Crystal record: Li4GeCS6 (Cm)

Li4GeCS6 was modelled from Ag2GeS3 (Cmc21) by replacing 50% of the Ge by C in an ordered pattern, then replacing Ag by Li.

How was it computed?
We optimised the atoms and lattice with plane-wave PBE in our DFT code, keeping the symmetry. We then ran the hybrid HSE06@PBE (GPAW) on the result. For comparison we relaxed it with the machine-learned potential PET-MAD-S 1.6.

Computing times, on virtual CPUs of a shared Intel Xeon (Granite Rapids) server
Method | k-points | One run
PBE (our DFT code) | 4×4×4 | 60 s on 1 CPU
HSE06@PBE (GPAW) | 2×2×2 | not given
PET-MAD-S 1.6 | n/a | under 1 s on 1 CPU
One run is the wall time to compute the 12-atom cell from scratch, at fixed geometry with those k-points, plus any analysis of its bands, orbitals and charges, which differs between methods.

An atom moved by 1.0 Å as the cell relaxed, so its bonds may not be those that it was built with. The formation energy's elemental references include diamond-cubic C and the S8 molecule.

What does the calculation predict?
Property | Method and value
Band gap (eV) | PBE gives 1.26, HSE06@PBE gives 2.26
Formation energy (eV/atom) | PBE gives −0.663, PET-MAD-S 1.6 gives −0.780
Volume per atom (Å³) | PBE gives 20.38, PET-MAD-S 1.6 gives 19.95
Bulk modulus (GPa) | PBE gives 25, PET-MAD-S 1.6 gives 28
Shear modulus (GPa) | PBE gives 10, PET-MAD-S 1.6 gives 11

In PBE the gap is direct; the valence edge is mainly S p; the conduction edge is mainly C p and S p. Local-orbital RPBE in the program SIESTA disagrees on the volume per atom, giving 21.84 Å³.

What is known of its stability?
At 0 K, PBE finds no imaginary vibration at the zone centre.

Where are the atoms?
Monoclinic, Cm (No. 8), with a = 6.551 Å, b = 11.246 Å, c = 6.662 Å, β = 94.6°
S 2a (0.606, 0, 0.163), 2a (0.347, 0, 0.647), 4b (0.328, 0.3385, 0.623), 4b (0.209, 0.1335, 0.123)
C 2a (0.333, 0, 0.126)
Ge 2a (0.649, 0, 0.543)
Li 4b (0.162, 0.1615, 0.508), 4b (0.334, 0.3379, 0.990)